Crystal record: Co3Pt2Ni (P3m1)

Co3Pt2Ni was modelled from Ru3Pt2Ni (P3m1; itself made from Ru by substitution) by replacing Ru by Co.

How was it computed?
Structure relaxed by r2SCAN in our DFT code. Relaxed separately: the hybrid HSE06 (our DFT code) and PBEsol (our DFT code).

Computing times, on virtual CPUs of a shared AMD EPYC server
Method | k-points | One run
r2SCAN (our DFT code) | 15×15×3 | 2.3 min on 1 CPU
PBEsol (our DFT code) | 15×15×3 | 75 s on 1 CPU
OFR2 (VASP) | 15×15×3 | not given
r2SCAN (our DFT code, second run) | 15×15×3 | 99 s on 1 CPU
HSE06 (our DFT code) | 12×12×3 | 3.6 min on 8 CPUs
PBEsol+DMFT (w2dynamics) | 22×22×4 | not given
One run is the wall time to compute the 6-atom cell from scratch, at fixed geometry with those k-points, plus any analysis of its bands, orbitals and charges, which differs between methods. DMFT's k-points and times are for primitive cells, which can have fewer atoms, and one run covers its bands and all the iterations of its loop.

r2SCAN tends to overstate a metal's moments. HSE06 tends to make a metal's bands too wide and its moments too large, so a GGA is often nearer to measurement. The density of states is a broadened average over interpolated bands, and can be 20% or more from the value at the Fermi level itself. Bulk Co3Pt2Ni was computed with parallel spins. At its relaxed geometry under PBEsol, the lower of two antiparallel starts ends about 35 meV per magnetic atom higher, and no other order was tried.

Where are the atoms?
data_Co3Pt2Ni
_symmetry_space_group_name_H-M 'P3m1'
_symmetry_Int_Tables_number 156
_cell_length_a 2.646
_cell_length_b 2.646
_cell_length_c 12.509
_cell_angle_alpha 90
_cell_angle_beta 90
_cell_angle_gamma 120
loop_
_atom_site_label
_atom_site_fract_x
_atom_site_fract_y
_atom_site_fract_z
Ni1 0.3333 0.6667 0.7641
Co1 0.3333 0.6667 0.0684
Co2 0.3333 0.6667 0.417
Co3 0.6667 0.3333 0.9186
Pt1 0.6667 0.3333 0.2428
Pt2 0.6667 0.3333 0.5892

What does the calculation predict?
Formation energy (eV/atom): r2SCAN gives −0.018, HSE06 gives −0.242, PBEsol gives 0.028
Spin moment per atom (μB): r2SCAN gives 1.23, HSE06 gives 1.33, PBEsol gives 1.08
Volume per atom (Å³): r2SCAN gives 12.64, HSE06 gives 13.33, PBEsol gives 12.31
Density of states at E_F (states/eV per atom): r2SCAN gives 0.74, HSE06 gives 0.32, PBEsol gives 1.02

It has no band gap in r2SCAN, and the states at the Fermi level are mainly Co d and Pt d. It has none in HSE06 either. Dynamical mean-field theory (PBEsol+DMFT in w2dynamics; U = 7.3 eV and J = 0.88 eV on Co d; U = 8.5 eV and J = 0.93 eV on Ni d) describes the paramagnet at 600 K. Such results depend on U and J. The paramagnet is a metal whose quasiparticles are damped, so its mass enhancement is rough. It has a mass enhancement of 2.9 and unscreened d moments of up to 1.5 μB.

What is known of its stability?
At 0 K, the machine-learned potential SevenNet-l3i5 finds no imaginary vibration at the zone centre.